Relaxed structures: MnPtNi2N

In MnPtNi2N, one Mn atom in 8 was replaced by Fe or Cd. All runs used one cell of 40 atoms, in which the atoms and the lattice relaxed.

MnPtNi2N (P4/mmm), spin-polarized, relaxed in r2SCAN:
{"group": "P4/mmm", "cell": {"a": 3.808, "c": 7.753}, "sites": [["Mn", "1a", 0, 0, 0], ["Mn", "1b", 0, 0, 0.5], ["N", "2g", 0, 0, 0.2517], ["Ni", "4i", 0, 0.5, 0.2473], ["Pt", "1c", 0.5, 0.5, 0], ["Pt", "1d", 0.5, 0.5, 0.5]]}

Fe substituting for Mn in MnPtNi2N (P4/mmm), 1 in 8, spin-polarized, relaxed in r2SCAN:
{"group": "I4/mmm", "cell": {"a": 7.611, "c": 15.485}, "sites": [["Fe", "2a", 0, 0, 0], ["Mn", "2b", 0, 0, 0.5], ["Mn", "4c", 0, 0.5, 0], ["Mn", "4d", 0, 0.5, 0.25], ["Mn", "4e", 0, 0, 0.2499], ["N", "4e", 0, 0, 0.1248], ["N", "4e", 0, 0, 0.3744], ["N", "8g", 0, 0.5, 0.1256], ["Ni", "16n", 0, 0.2494, 0.1233], ["Ni", "16n", 0, 0.2499, 0.3766], ["Pt", "8f", 0.25, 0.25, 0.25], ["Pt", "8h", 0.2483, 0.2483, 0]]}

Fe substituting for Mn in MnPtNi2N (P4/mmm), 1 in 8, spin-polarized, relaxed in PBEsol (doubtful: it relaxed to a cell whose proportions differ from the given one's by over 8%):
{"group": "I4/mmm", "cell": {"a": 7.557, "c": 15.169}, "sites": [["Fe", "2a", 0, 0, 0], ["Mn", "2b", 0, 0, 0.5], ["Mn", "4c", 0, 0.5, 0], ["Mn", "4d", 0, 0.5, 0.25], ["Mn", "4e", 0, 0, 0.2496], ["N", "4e", 0, 0, 0.1241], ["N", "4e", 0, 0, 0.3747], ["N", "8g", 0, 0.5, 0.125], ["Ni", "16n", 0, 0.2495, 0.1244], ["Ni", "16n", 0, 0.2499, 0.3751], ["Pt", "8f", 0.25, 0.25, 0.25], ["Pt", "8h", 0.2498, 0.2498, 0]]}

Cd substituting for Mn in MnPtNi2N (P4/mmm), 1 in 8, spin-polarized, relaxed in r2SCAN:
{"group": "I4/mmm", "cell": {"a": 7.583, "c": 15.892}, "sites": [["Cd", "2a", 0, 0, 0], ["Mn", "2b", 0, 0, 0.5], ["Mn", "4c", 0, 0.5, 0], ["Mn", "4d", 0, 0.5, 0.25], ["Mn", "4e", 0, 0, 0.2569], ["N", "4e", 0, 0, 0.1414], ["N", "4e", 0, 0, 0.3798], ["N", "8g", 0, 0.5, 0.1225], ["Ni", "16n", 0, 0.2485, 0.1286], ["Ni", "16n", 0, 0.251, 0.3739], ["Pt", "8f", 0.25, 0.25, 0.25], ["Pt", "8h", 0.2451, 0.2451, 0.5]]}

Cd substituting for Mn in MnPtNi2N (P4/mmm), 1 in 8, spin-polarized, relaxed in PBEsol (doubtful: it relaxed to a cell whose proportions differ from the given one's by over 8%):
{"group": "I4/mmm", "cell": {"a": 7.518, "c": 15.646}, "sites": [["Cd", "2a", 0, 0, 0], ["Mn", "2b", 0, 0, 0.5], ["Mn", "4c", 0, 0.5, 0], ["Mn", "4d", 0, 0.5, 0.25], ["Mn", "4e", 0, 0, 0.2579], ["N", "4e", 0, 0, 0.1425], ["N", "4e", 0, 0, 0.3801], ["N", "8g", 0, 0.5, 0.1246], ["Ni", "16n", 0, 0.2484, 0.128], ["Ni", "16n", 0, 0.2509, 0.3748], ["Pt", "8f", 0.25, 0.25, 0.25], ["Pt", "8h", 0.245, 0.245, 0.5]]}
